Relaxed structures: Ge6C

One point defect at a time was put into Ge6C: C vacancy (site 1 of 2); Ge vacancy (site 4 of 12); Ge vacancy (site 8 of 12). The perfect cell has 42 atoms. Its lattice was held, and the atoms relaxed.

A neutral C vacancy (site 1 of 2) in Ge6C (R3m), 42-atom cell, relaxed in r2SCAN:
41
Lattice="-5.7269 -3.3064 0 0 -6.6128 0 0 -2.2043 21.8996" pbc="T T T"
Ge -5.726 -9.918 0.226
Ge -3.819 -6.611 0.226
Ge -1.909 -3.303 0.2
Ge -5.726 -9.92 2.696
Ge -3.819 -6.613 2.696
Ge -1.909 -3.305 2.685
C -3.821 -8.815 3.286
C -5.724 -5.509 3.286
C -1.909 -5.514 3.277
Ge -3.817 -8.818 5.285
Ge -1.909 -5.511 5.271
Ge -0.001 -2.205 5.285
Ge -1.909 -7.709 6.222
Ge -3.813 -4.413 6.222
Ge -0.005 -4.413 6.222
Ge -1.909 -7.713 8.672
Ge -3.813 -4.414 8.671
Ge -0.005 -4.414 8.671
Ge -5.721 -9.925 9.597
Ge -3.824 -6.619 9.597
Ge -1.909 -3.303 9.598
Ge -5.514 -10.045 12.064
Ge -4.031 -6.739 12.064
Ge -1.909 -3.065 12.067
C -3.819 -8.82 12.598
C -5.726 -5.514 12.598
Ge -1.909 -5.519 13.196
Ge -3.821 -8.816 14.596
Ge -5.723 -5.51 14.596
Ge -1.909 -7.413 15.337
Ge -3.553 -4.556 15.345
Ge -0.265 -4.556 15.345
Ge -1.909 -7.686 17.803
Ge -3.797 -4.417 17.807
Ge -0.021 -4.417 17.807
Ge -5.725 -9.918 18.743
Ge -3.82 -6.612 18.743
Ge -1.909 -3.298 18.742
Ge -5.718 -9.923 21.204
Ge -3.826 -6.616 21.204
Ge -1.909 -3.292 21.204

A neutral C vacancy (site 1 of 2) in Ge6C (R3m), 42-atom cell, relaxed in PBEsol:
41
Lattice="-5.7131 -3.2985 0 0 -6.5969 0 0 -2.199 21.9362" pbc="T T T"
Ge -5.712 -9.895 0.24
Ge -3.81 -6.597 0.24
Ge -1.904 -3.296 0.213
Ge -5.711 -9.896 2.711
Ge -3.811 -6.597 2.711
Ge -1.904 -3.296 2.699
C -3.813 -8.794 3.285
C -5.709 -5.495 3.285
C -1.904 -5.502 3.271
Ge -3.808 -8.797 5.28
Ge -1.904 -5.497 5.26
Ge -0.001 -2.2 5.28
Ge -1.904 -7.688 6.238
Ge -3.801 -4.403 6.238
Ge -0.007 -4.403 6.238
Ge -1.904 -7.69 8.684
Ge -3.802 -4.404 8.684
Ge -0.007 -4.404 8.684
Ge -5.704 -9.903 9.628
Ge -3.818 -6.604 9.628
Ge -1.904 -3.29 9.629
Ge -5.481 -10.031 12.096
Ge -4.041 -6.733 12.096
Ge -1.904 -3.033 12.098
C -3.809 -8.798 12.631
C -5.712 -5.5 12.631
Ge -1.904 -5.502 13.137
Ge -3.81 -8.796 14.639
Ge -5.712 -5.497 14.639
Ge -1.904 -7.317 15.356
Ge -3.48 -4.586 15.361
Ge -0.329 -4.586 15.361
Ge -1.904 -7.676 17.818
Ge -3.795 -4.404 17.821
Ge -0.014 -4.404 17.821
Ge -3.805 -6.593 18.779
Ge -0.004 -6.593 18.779
Ge -1.904 -3.298 18.778
Ge -5.704 -9.901 21.238
Ge -3.818 -6.602 21.238
Ge -1.904 -3.284 21.237

A neutral Ge vacancy (site 4 of 12) in Ge6C (R3m), 42-atom cell, relaxed in r2SCAN:
41
Lattice="-5.7269 -3.3064 0 0 -6.6128 0 0 -2.2043 21.8996" pbc="T T T"
Ge -3.818 -6.613 0.155
Ge 0 -6.613 0.155
Ge -1.909 -3.307 0.155
Ge -3.818 -6.598 2.614
Ge -0.014 -6.62 2.614
Ge -1.895 -3.314 2.614
C -3.818 -8.816 3.207
C -1.908 -5.511 3.224
C -0.001 -2.205 3.224
Ge -3.818 -8.817 5.194
Ge -1.908 -5.511 5.208
Ge -0.001 -2.205 5.208
Ge -5.725 -7.717 6.156
Ge -1.911 -7.717 6.156
Ge -3.818 -4.406 6.151
Ge -5.726 -7.716 8.592
Ge -1.91 -7.716 8.592
Ge -3.818 -4.408 8.586
Ge -5.726 -9.921 9.509
Ge -3.818 -6.611 9.51
Ge -1.91 -3.308 9.509
Ge -5.711 -9.929 11.975
Ge -3.818 -6.593 11.975
Ge -1.925 -3.316 11.975
C -3.818 -8.846 12.57
C -5.702 -5.496 12.57
C -1.933 -5.496 12.57
Ge -3.818 -8.9 14.562
Ge -5.656 -5.47 14.562
Ge -1.98 -5.47 14.562
Ge -1.909 -7.715 15.49
Ge 0 -4.409 15.49
Ge -3.818 -4.409 15.812
Ge -5.726 -7.714 17.947
Ge -1.91 -7.714 17.947
Ge -5.336 -10.145 18.643
Ge -3.818 -6.156 18.642
Ge -2.3 -3.532 18.643
Ge -5.714 -9.927 21.115
Ge -3.818 -6.599 21.113
Ge -1.922 -3.314 21.115

A neutral Ge vacancy (site 4 of 12) in Ge6C (R3m), 42-atom cell, relaxed in PBEsol:
41
Lattice="-5.7131 -3.2985 0 0 -6.5969 0 0 -2.199 21.9362" pbc="T T T"
Ge -5.712 -9.894 0.152
Ge -3.809 -6.598 0.152
Ge -1.906 -3.297 0.152
Ge -3.809 -6.58 2.619
Ge -0.014 -6.604 2.62
Ge -1.89 -3.306 2.62
C -3.809 -8.795 3.194
C -1.904 -5.497 3.213
C 0 -2.199 3.213
Ge -3.809 -8.796 5.181
Ge -1.904 -5.497 5.197
Ge 0 -2.199 5.197
Ge -5.71 -7.698 6.169
Ge -1.907 -7.698 6.169
Ge -3.809 -4.394 6.168
Ge -5.712 -7.698 8.607
Ge -1.906 -7.698 8.607
Ge -3.809 -4.397 8.606
Ge -3.809 -6.597 9.55
Ge -0.001 -6.598 9.549
Ge -1.903 -3.299 9.549
Ge -5.7 -9.904 12.025
Ge -3.809 -6.581 12.025
Ge -1.917 -3.307 12.025
C -3.809 -8.828 12.6
C -5.686 -5.482 12.601
C -1.931 -5.482 12.601
Ge -3.809 -8.899 14.59
Ge -5.625 -5.447 14.591
Ge -1.992 -5.447 14.591
Ge -1.905 -7.697 15.53
Ge 0 -4.399 15.53
Ge -3.809 -4.398 15.926
Ge -5.712 -7.697 17.991
Ge -1.905 -7.697 17.991
Ge -5.288 -10.142 18.632
Ge -3.809 -6.103 18.632
Ge -2.33 -3.545 18.632
Ge -5.703 -9.901 21.108
Ge -3.809 -6.584 21.107
Ge -1.915 -3.304 21.108

A neutral Ge vacancy (site 8 of 12) in Ge6C (R3m), 42-atom cell, relaxed in r2SCAN:
41
Lattice="-5.7269 -3.3064 0 0 -6.6128 0 0 -2.2043 21.8996" pbc="T T T"
Ge -5.724 -9.917 0.228
Ge -3.82 -6.611 0.228
Ge -1.909 -3.309 0.228
Ge -5.725 -9.917 2.696
Ge -3.82 -6.611 2.696
Ge -1.909 -3.307 2.702
C -3.844 -8.802 3.293
C -5.701 -5.495 3.293
C -1.909 -5.538 3.293
Ge -3.81 -8.82 5.286
Ge -1.909 -5.5 5.286
Ge -0.008 -2.208 5.286
Ge -1.909 -7.724 6.269
Ge -3.808 -4.402 6.271
Ge -0.01 -4.402 6.271
Ge -1.909 -8.133 8.717
Ge -3.456 -4.196 8.72
Ge -0.362 -4.196 8.72
Ge -3.816 -6.612 9.402
Ge -0.002 -6.612 9.402
Ge -1.909 -3.314 11.68
Ge -3.818 -6.614 11.873
Ge 0 -6.614 11.873
C -3.928 -8.756 12.455
C -1.909 -5.635 12.455
C -5.617 -5.45 12.455
Ge -3.821 -8.817 14.418
Ge -5.724 -5.511 14.418
Ge -1.909 -5.516 14.419
Ge -1.909 -7.722 15.396
Ge -3.814 -4.407 15.397
Ge -0.004 -4.407 15.397
Ge -1.909 -7.724 17.835
Ge -3.811 -4.405 17.835
Ge -0.007 -4.405 17.835
Ge -3.817 -6.613 18.757
Ge -0.001 -6.613 18.757
Ge -1.909 -3.308 18.778
Ge -3.818 -6.613 21.211
Ge 0.001 -6.613 21.211
Ge -1.909 -3.305 21.226

A neutral Ge vacancy (site 8 of 12) in Ge6C (R3m), 42-atom cell, relaxed in PBEsol:
41
Lattice="-5.7131 -3.2985 0 0 -6.5969 0 0 -2.199 21.9362" pbc="T T T"
Ge -5.709 -9.893 0.256
Ge -3.813 -6.595 0.256
Ge -1.904 -3.303 0.256
Ge -5.712 -9.895 2.732
Ge -3.81 -6.597 2.732
Ge -1.904 -3.301 2.739
C -3.835 -8.781 3.307
C -5.687 -5.482 3.307
C -1.904 -5.529 3.307
Ge -3.794 -8.805 5.298
Ge -1.904 -5.483 5.298
Ge -0.015 -2.208 5.298
Ge -1.904 -7.703 6.32
Ge -3.804 -4.397 6.316
Ge -0.004 -4.397 6.316
Ge -1.904 -8.167 8.769
Ge -3.404 -4.166 8.765
Ge -0.405 -4.166 8.765
Ge -3.809 -6.598 9.404
Ge 0 -6.598 9.404
Ge -1.904 -3.293 11.631
Ge -3.808 -6.595 11.879
Ge 0 -6.595 11.879
C -3.923 -8.727 12.442
C -1.904 -5.631 12.442
C -5.599 -5.428 12.442
Ge -3.811 -8.793 14.397
Ge -5.711 -5.494 14.397
Ge -1.904 -5.499 14.397
Ge -1.904 -7.699 15.409
Ge -3.805 -4.395 15.408
Ge -0.003 -4.395 15.408
Ge -1.904 -7.707 17.85
Ge -3.8 -4.392 17.849
Ge -0.009 -4.392 17.849
Ge -3.808 -6.596 18.792
Ge 0 -6.596 18.792
Ge -1.904 -3.299 18.821
Ge -5.713 -9.896 21.247
Ge -3.809 -6.597 21.247
Ge -1.904 -3.298 21.269
